Relaxed structures: LiMg2Ga

One point defect at a time was put into LiMg2Ga: Li vacancy; Li-on-Ga antisite; N interstitial. The perfect cell has 32 atoms. Its lattice was held, and the atoms relaxed.

LiMg2Ga (Fm-3m), relaxed in LDA (VASP):
{"group": "Fm-3m", "cell": {"a": 6.513}, "sites": [["Ga", "4a", 0, 0, 0], ["Li", "4b", 0, 0, 0.5], ["Mg", "8c", 0.25, 0.25, 0.25]]}

A neutral Li vacancy in LiMg2Ga (Fm-3m), 32-atom cell, relaxed in LDA (VASP):
{"group": "Fm-3m", "cell": {"a": 13.026}, "sites": [["Ga", "8c", 0.25, 0.25, 0.25], ["Ga", "24e", 0, 0, 0.2466], ["Li", "4a", 0, 0, 0], ["Li", "24d", 0, 0.25, 0.25], ["Mg", "32f", 0.1204, 0.1204, 0.3796], ["Mg", "32f", 0.1255, 0.1255, 0.1255]]}

A neutral Li-on-Ga antisite in LiMg2Ga (Fm-3m), 32-atom cell, relaxed in LDA (VASP):
{"group": "Fm-3m", "cell": {"a": 13.026}, "sites": [["Ga", "4b", 0, 0, 0.5], ["Ga", "24d", 0, 0.25, 0.25], ["Li", "4a", 0, 0, 0], ["Li", "8c", 0.25, 0.25, 0.25], ["Li", "24e", 0, 0, 0.2506], ["Mg", "32f", 0.1239, 0.1239, 0.1239], ["Mg", "32f", 0.1253, 0.1253, 0.3747]]}

A neutral N interstitial in LiMg2Ga (Fm-3m), 32-atom cell, relaxed in LDA (VASP):
33
Lattice="0 6.5129 6.5129 6.5129 0 6.5129 6.5129 6.5129 0" pbc="T T T"
Mg 4.967 4.88 1.57
Mg 1.796 1.676 1.771
N 3.282 1.621 3.256
Li 3.281 3.474 3.256
Ga 3.281 6.464 3.256
Li 6.508 6.493 3.256
Mg 4.767 1.677 4.743
Mg 8.309 8.189 4.742
Mg 1.595 4.881 4.942
Mg 4.967 4.88 4.943
Mg 8.107 4.877 4.942
Mg 4.882 8.159 4.858
Ga 6.538 0.136 6.513
Li 6.54 3.072 6.513
Ga 3.28 3.262 6.543
Li 3.281 6.491 6.484
Li 9.793 6.491 6.541
Ga 6.538 6.649 6.513
Li 6.54 9.585 6.513
Mg 4.967 4.875 8.083
Mg 8.108 4.881 8.084
Mg 8.107 11.39 8.084
Mg 8.193 8.157 8.169
Mg 11.394 8.159 8.168
Mg 4.767 8.19 8.283
Ga 6.508 3.262 9.769
Li 6.564 6.49 9.769
Ga 6.568 9.775 9.769
Li 9.793 9.894 9.769
Ga 9.795 12.69 9.769
Mg 8.193 8.157 11.37
Mg 11.48 11.388 11.456
Ga 9.793 9.775 12.995
